Relaxed structures: Ga2SeS

A second layer was laid on a sheet of Ga2SeS, in different stackings. The atoms and the in-plane lattice relaxed, and the threefold axis kept the layers from sliding.

A sheet of Ga2SeS, relaxed in PBE+D3(BJ) (VASP):
4
Lattice="3.68 0 0 -1.84 3.187 0 0 0 17.7344" pbc="T T F"
S 1.84 1.062 6.505
Ga 0 2.125 7.557
Ga 0 2.125 10.005
Se 1.84 1.062 11.231

A sheet of Ga2SeS, two layers, parallel, S over Ga, relaxed in PBE+D3(BJ) (VASP):
8
Lattice="3.6807 0 0 -1.8403 3.1875 0 0 0 25.4516" pbc="T T F"
S 0 0 6.463
Ga 1.84 1.063 7.514
Ga 1.84 1.063 9.961
Se 0 0 11.183
S 1.84 1.063 14.27
Ga 0 2.125 15.317
Ga 0 2.125 17.763
Se 1.84 1.063 18.988

A sheet of Ga2SeS, two layers, parallel, S over Se, relaxed in PBE+D3(BJ) (VASP):
8
Lattice="3.6771 0 0 -1.8385 3.1845 0 0 0 26.1516" pbc="T T F"
S 0 0 6.491
Ga 1.839 1.061 7.544
Ga 1.839 1.061 9.991
Se 0 0 11.217
S 0 0 14.936
Ga 1.839 1.061 15.987
Ga 1.839 1.061 18.434
Se 0 0 19.66

A sheet of Ga2SeS, two layers, turned 180°, S over Ga, relaxed in PBE+D3(BJ) (VASP):
8
Lattice="3.6786 0 0 -1.8393 3.1858 0 0 0 25.4516" pbc="T T F"
S 0 0 6.424
Ga 1.839 1.062 7.477
Ga 1.839 1.062 9.924
Se 0 0 11.147
S 1.839 1.062 14.305
Ga 0 0 15.354
Ga 0 0 17.801
Se 1.839 1.062 19.027

A sheet of Ga2SeS, two layers, turned 180°, S over a hollow, relaxed in PBE+D3(BJ) (VASP):
8
Lattice="3.682 0 0 -1.841 3.1887 0 0 0 25.4516" pbc="T T F"
S 0 0 6.472
Ga 1.841 1.063 7.523
Ga 1.841 1.063 9.97
Se 0 0 11.19
S 0 2.126 14.262
Ga 1.841 1.063 15.308
Ga 1.841 1.063 17.755
Se 0 2.126 18.979
